Relaxed structures: HfTiGe2Si2

Films of HfTiGe2Si2 with (110) faces were cut to different thicknesses. Each has the bulk's composition, and bare surfaces. Indices refer to the conventional cell of the ordered crystal (F222). The in-plane lattice was held at the bulk's, and all atoms relaxed.

The (110) surface of HfTiGe2Si2 (F222), 4.3 Å film, relaxed in PBEsol (GPAW):
12
Lattice="8.8057 0 0 0 4.9529 0 0 0 16.5693" pbc="T T F"
Ge 2.791 2.228 6.836
Ge 5.237 4.867 6.851
Si 7.094 1.442 7.15
Si 1.008 3.814 7.207
Ti 7.5 3.867 8.158
Hf 0.586 1.257 8.259
Hf 4.989 2.529 8.31
Ti 3.098 4.872 8.411
Si 2.691 2.344 9.42
Si 5.41 4.925 9.363
Ge 7.193 1.558 9.734
Ge 0.834 3.872 9.718

The (110) surface of HfTiGe2Si2 (F222), 6.5 Å film, relaxed in PBEsol (GPAW):
18
Lattice="8.8057 0 0 0 4.9529 0 0 0 18.7276" pbc="T T F"
Ge 4.556 2.595 6.318
Si 2.074 0.168 6.441
Ge 0.405 3.72 7.61
Si 2.365 2.216 7.722
Si 6.201 1.286 7.805
Ge 4.228 4.8 7.789
Hf 8.709 1.222 8.223
Ti 6.697 3.725 8.226
Ti 2.264 0.048 9.364
Hf 4.314 2.524 9.364
Ti 6.697 1.323 10.502
Hf 8.709 3.826 10.504
Ge 4.228 0.248 10.939
Si 6.201 3.762 10.922
Si 2.365 2.832 11.006
Ge 0.405 1.328 11.118
Si 2.074 4.88 12.287
Ge 4.556 2.453 12.409

The (110) surface of HfTiGe2Si2 (F222), 8.6 Å film, relaxed in PBEsol (GPAW):
24
Lattice="8.8057 0 0 0 4.9529 0 0 0 20.886" pbc="T T F"
Ge 4.729 2.171 6.648
Si 1.97 4.616 6.782
Hf 8.771 1.289 7.161
Ti 6.577 3.77 7.382
Si 2.318 2.325 7.806
Ge 4.266 4.846 7.827
Ge 0.07 3.751 8.469
Si 6.57 1.241 8.554
Ti 2.207 0.03 9.485
Hf 4.386 2.476 9.483
Ge 0.001 1.355 9.983
Si 6.568 3.866 10.01
Ge 4.404 0.002 10.903
Si 2.165 2.444 10.876
Ti 6.609 1.327 11.401
Hf 8.789 3.834 11.403
Si 2.167 0.116 12.332
Ge 4.472 2.559 12.417
Ge 8.669 1.464 13.06
Si 6.721 3.985 13.08
Ti 2.174 2.54 13.504
Hf 4.368 0.069 13.725
Si 6.373 1.694 14.104
Ge 0.326 4.139 14.238
